Relaxed structures: In5GaAs3Sb3

One point defect at a time was put into In5GaAs3Sb3: In vacancy (site 1 of 5); Sb vacancy (next to 4 In); Ga interstitial. The perfect cell has 36 atoms. Its lattice was held, and the atoms relaxed.

In5GaAs3Sb3 (Cm), relaxed in r2SCAN:
{"group": "Cm", "cell": {"a": 16.428, "b": 4.424, "c": 10.55, "beta": 105.77}, "sites": [["As", "2a", 0.0694, 0, 0.2681], ["As", "2a", 0.1775, 0.5, 0.992], ["As", "2a", 0.2325, 0.5, 0.5953], ["Ga", "2a", 0.4531, 0.5, 0.3792], ["In", "2a", 0.0573, 0.5, 0.119], ["In", "2a", 0.1181, 0.5, 0.7315], ["In", "2a", 0.2195, 0, 0.4501], ["In", "2a", 0.2701, 0, 0.057], ["In", "2a", 0.3837, 0.5, 0.762], ["Sb", "2a", 0.0149, 0, 0.639], ["Sb", "2a", 0.3559, 0, 0.3274], ["Sb", "2a", 0.3991, 0, 0.9284]]}

A neutral In vacancy (site 1 of 5) in In5GaAs3Sb3 (Cm), 36-atom cell, relaxed in r2SCAN:
35
Lattice="2.8644 0 -10.1533 -8.2138 6.6359 0.0017 8.2138 6.6359 -0.0017" pbc="T T T"
In -1.121 6.636 -9.664
In 7.134 4.49 -9.594
In 7.134 8.782 -9.594
In 3.454 2.231 -8.948
In 3.568 6.636 -8.893
In 3.454 11.041 -8.948
As -4.977 6.636 -7.451
As 3.237 4.422 -7.404
As 3.237 8.85 -7.404
Sb -0.496 6.636 -6.895
Sb -0.407 2.231 -6.783
Sb -0.407 11.04 -6.783
Ga 1.015 4.494 -6.256
Ga 9.238 6.636 -6.293
Ga 1.015 8.778 -6.256
In -3.065 6.636 -5.572
In 5.195 4.529 -5.536
In 5.195 8.743 -5.536
As -3.222 4.394 -4.113
As -3.222 8.877 -4.113
As 4.686 6.636 -4.006
Sb 1.396 4.915 -3.619
Sb -6.942 6.636 -3.637
Sb 1.396 8.357 -3.619
In 2.683 2.389 -2.763
In 2.683 10.883 -2.763
In 6.861 6.636 -2.519
In -1.165 4.483 -2.435
In -1.165 8.788 -2.435
Sb -1.431 2.22 -0.778
Sb -1.431 11.052 -0.778
Sb -1.429 6.636 -0.66
As 2.907 6.636 -0.205
As -5.282 4.374 -0.097
As -5.282 8.898 -0.097

A neutral In vacancy (site 1 of 5) in In5GaAs3Sb3 (Cm), 36-atom cell, relaxed in PBEsol:
35
Lattice="2.8496 0 -10.0983 -8.1682 6.6138 0.0027 8.1682 6.6138 -0.0027" pbc="T T T"
In -1.114 6.614 -9.609
In 7.088 4.49 -9.545
In 7.088 8.737 -9.545
In 3.433 2.222 -8.902
In 3.568 6.614 -8.861
In 3.433 11.006 -8.902
As 3.224 4.41 -7.372
As -4.947 6.614 -7.414
As 3.224 8.817 -7.372
Sb -0.489 6.614 -6.843
Sb -0.415 2.222 -6.741
Sb -0.415 11.006 -6.741
Ga 9.183 6.614 -6.266
Ga 1.015 4.476 -6.209
Ga 1.015 8.752 -6.209
In 5.155 4.529 -5.492
In -3.049 6.614 -5.536
In 5.155 8.699 -5.492
As -3.2 4.378 -4.084
As -3.2 8.85 -4.084
As 4.57 6.614 -3.943
Sb 1.445 4.939 -3.581
Sb -6.919 6.614 -3.617
Sb 1.445 8.289 -3.581
In 2.661 2.374 -2.746
In 2.661 10.853 -2.746
In 6.796 6.614 -2.515
In -1.125 4.474 -2.434
In -1.125 8.754 -2.434
Sb -1.425 2.218 -0.784
Sb -1.425 11.01 -0.784
Sb -1.417 6.614 -0.658
As 2.879 6.614 -0.295
As -5.249 4.356 -0.09
As -5.249 8.871 -0.09

A neutral Sb vacancy (next to 4 In) in In5GaAs3Sb3 (Cm), 36-atom cell, relaxed in r2SCAN:
35
Lattice="2.8644 0 -10.1533 -8.2138 6.6359 0.0017 8.2138 6.6359 -0.0017" pbc="T T T"
In -1.009 6.644 -9.609
In 7.204 8.84 -9.611
In 6.835 4.424 -9.477
In 3.404 2.186 -8.99
In 3.404 6.662 -8.99
In 3.604 11.06 -8.873
As 3.192 4.424 -7.505
As -4.954 6.648 -7.393
As 3.259 8.836 -7.395
Sb -0.42 2.197 -6.855
Sb -0.42 6.651 -6.855
Sb -0.402 11.06 -6.86
Ga 0.981 4.424 -6.316
Ga 9.232 6.638 -6.265
Ga 1.018 8.846 -6.263
In 5.112 4.424 -5.631
In -2.96 6.672 -5.532
In 5.253 8.812 -5.534
As -3.159 4.424 -4.115
As 5.04 6.581 -4.062
As -3.174 8.902 -4.06
Sb 1.257 4.424 -3.677
Sb -7.02 6.597 -3.605
Sb 1.194 8.886 -3.607
In 2.691 2.199 -2.817
In 2.691 6.649 -2.817
In 2.759 11.06 -2.831
In -1.215 4.424 -2.342
In 6.946 5.984 -2.209
In -1.268 9.5 -2.208
Sb -1.435 1.966 -0.846
Sb -1.435 6.882 -0.846
As -5.216 4.424 -0.145
As 2.915 6.677 -0.148
As -5.298 8.807 -0.147

A neutral Sb vacancy (next to 4 In) in In5GaAs3Sb3 (Cm), 36-atom cell, relaxed in PBEsol:
35
Lattice="2.8496 0 -10.0983 -8.1682 6.6138 0.0027 8.1682 6.6138 -0.0027" pbc="T T T"
In -1.002 6.617 -9.559
In 7.166 8.815 -9.561
In 6.848 4.409 -9.451
In 3.389 2.183 -8.944
In 3.389 6.635 -8.944
In 3.563 11.023 -8.847
As 3.178 4.409 -7.467
As -4.926 6.626 -7.359
As 3.242 8.806 -7.362
Sb -0.415 2.19 -6.818
Sb -0.415 6.628 -6.818
Sb -0.4 11.023 -6.818
Ga 0.975 4.409 -6.284
Ga 9.178 6.614 -6.23
Ga 1.01 8.818 -6.227
In 5.083 4.409 -5.597
In -2.942 6.649 -5.505
In 5.226 8.783 -5.508
As -3.146 4.409 -4.098
As 5.018 6.561 -4.032
As -3.151 8.871 -4.029
Sb 1.257 4.409 -3.658
Sb -6.999 6.577 -3.575
Sb 1.169 8.855 -3.578
In 2.674 2.187 -2.796
In 2.674 6.631 -2.796
In 2.734 11.023 -2.82
In -1.206 4.409 -2.336
In 6.899 5.954 -2.167
In -1.269 9.478 -2.164
Sb -1.424 1.961 -0.852
Sb -1.424 6.858 -0.852
As -5.189 4.409 -0.15
As 2.908 6.655 -0.145
As -5.26 8.777 -0.143

A neutral Ga interstitial in In5GaAs3Sb3 (Cm), 36-atom cell, relaxed in r2SCAN:
37
Lattice="2.8644 0 -10.1533 -8.2138 6.6359 0.0017 8.2138 6.6359 -0.0017" pbc="T T T"
In -1.062 6.604 -9.575
In 7.152 8.88 -9.577
In 7.183 4.424 -9.541
In 3.449 2.122 -8.854
In 3.449 6.725 -8.854
In 3.463 11.06 -8.95
As 3.246 4.424 -7.444
As -4.992 6.577 -7.384
As 3.221 8.907 -7.386
Sb -0.428 2.197 -6.839
Sb -0.428 6.651 -6.839
Sb -0.458 11.06 -6.811
Ga 0.99 4.424 -6.369
Ga 9.196 6.616 -6.282
Ga 0.982 8.868 -6.28
In 5.169 4.424 -5.585
In -3.015 6.648 -5.594
In 5.199 8.835 -5.596
As -3.304 4.424 -4.175
As 5 6.636 -4.12
As -3.214 8.848 -4.119
Sb 1.285 4.424 -3.702
Sb -6.945 6.637 -3.654
Sb 1.268 8.846 -3.656
In 2.733 2.182 -2.758
In 2.733 6.666 -2.758
In 2.673 11.06 -2.732
In -1.317 4.424 -2.509
In 6.985 6.647 -2.399
In -1.228 8.837 -2.398
Sb -1.42 2.237 -0.73
Ga 1.195 4.424 -0.719
Sb -1.42 6.611 -0.73
Sb -1.443 11.06 -0.731
As -5.282 4.424 -0.091
As 2.943 6.638 -0.066
As -5.27 8.846 -0.064

A neutral Ga interstitial in In5GaAs3Sb3 (Cm), 36-atom cell, relaxed in PBEsol:
37
Lattice="2.8496 0 -10.0983 -8.1682 6.6138 0.0027 8.1682 6.6138 -0.0027" pbc="T T T"
In 7.131 4.409 -9.483
In -1.045 6.581 -9.52
In 7.123 8.851 -9.523
In 3.442 11.023 -8.913
In 3.432 2.103 -8.811
In 3.432 6.716 -8.811
As 3.242 4.409 -7.43
As -4.958 6.547 -7.346
As 3.21 8.885 -7.349
Sb -0.42 2.189 -6.795
Sb -0.42 6.629 -6.795
Sb -0.456 11.023 -6.763
Ga 0.995 4.409 -6.347
Ga 9.147 6.592 -6.251
Ga 0.978 8.84 -6.248
In 5.131 4.409 -5.552
In -2.995 6.633 -5.56
In 5.173 8.799 -5.563
As -3.299 4.409 -4.166
As 4.964 6.613 -4.094
As -3.204 8.819 -4.091
Sb 1.287 4.409 -3.692
Sb -6.902 6.615 -3.632
Sb 1.266 8.817 -3.635
In 2.706 2.18 -2.727
In 2.706 6.638 -2.727
In 2.655 11.023 -2.707
In -1.305 4.409 -2.524
In 6.948 6.626 -2.388
In -1.22 8.806 -2.385
Sb -1.403 2.241 -0.737
Ga 1.149 4.409 -0.687
Sb -1.403 6.577 -0.737
Sb -1.446 11.023 -0.73
As -5.244 4.409 -0.083
As 2.933 6.621 -0.059
As -5.236 8.811 -0.056
